Relaxed structures: Rh3Pt5

One point defect at a time was put into Rh3Pt5: Rh vacancy (next to 10 Pt and 2 Rh); Pt vacancy (next to 6 Pt and 6 Rh). The perfect cell has 32 atoms. Its lattice was held, and the atoms relaxed.

A neutral Rh vacancy (next to 10 Pt and 2 Rh) in Rh3Pt5 (I4/mmm), 32-atom cell, relaxed in r2SCAN:
{"group": "Fmmm", "cell": {"a": 11.006, "b": 11.006, "c": 15.532}, "sites": [["Pt", "8c", 0, 0.25, 0.25], ["Pt", "8g", 0.246, 0, 0], ["Pt", "32p", 0.1221, 0.123, 0.1224], ["Pt", "32p", 0.1267, 0.1256, 0.3749], ["Rh", "4b", 0, 0, 0.5], ["Rh", "8d", 0.25, 0, 0.25], ["Rh", "8e", 0.25, 0.25, 0], ["Rh", "8f", 0.25, 0.25, 0.25], ["Rh", "8h", 0, 0.2482, 0.5], ["Rh", "8i", 0, 0, 0.2496]]}

A neutral Pt vacancy (next to 6 Pt and 6 Rh) in Rh3Pt5 (I4/mmm), 32-atom cell, relaxed in r2SCAN:
{"group": "C2/m", "cell": {"a": 17.372, "b": 7.783, "c": 7.783, "beta": 116.61}, "sites": [["Pt", "2a", 0, 0, 0], ["Pt", "2b", 0, 0.5, 0], ["Pt", "2c", 0, 0, 0.5], ["Pt", "4e", 0.25, 0.25, 0], ["Pt", "4f", 0.25, 0.25, 0.5], ["Pt", "4i", 0.1216, 0.5, 0.8625], ["Pt", "4i", 0.1225, 0, 0.3718], ["Pt", "4i", 0.2492, 0, 0.7484], ["Pt", "4i", 0.2493, 0, 0.2499], ["Pt", "8j", 0.0001, 0.2578, 0.2576], ["Rh", "4i", 0.1227, 0.5, 0.3774], ["Rh", "4i", 0.1235, 0, 0.8724], ["Rh", "8j", 0.1228, 0.2548, 0.6217], ["Rh", "8j", 0.124, 0.2529, 0.1226]]}

A neutral Pt vacancy (next to 6 Pt and 6 Rh) in Rh3Pt5 (I4/mmm), 32-atom cell, relaxed in PBEsol:
{"group": "C2/m", "cell": {"a": 17.277, "b": 7.738, "c": 7.738, "beta": 116.61}, "sites": [["Pt", "2a", 0, 0, 0], ["Pt", "2b", 0, 0.5, 0], ["Pt", "2c", 0, 0, 0.5], ["Pt", "4e", 0.25, 0.25, 0], ["Pt", "4f", 0.25, 0.25, 0.5], ["Pt", "4i", 0.1217, 0.5, 0.8632], ["Pt", "4i", 0.1229, 0, 0.3724], ["Pt", "4i", 0.2494, 0, 0.7488], ["Pt", "4i", 0.2496, 0, 0.25], ["Pt", "8j", 0.0002, 0.2569, 0.2569], ["Rh", "4i", 0.1231, 0.5, 0.3772], ["Rh", "4i", 0.1238, 0, 0.8727], ["Rh", "8j", 0.1231, 0.2543, 0.6221], ["Rh", "8j", 0.1242, 0.2526, 0.1229]]}
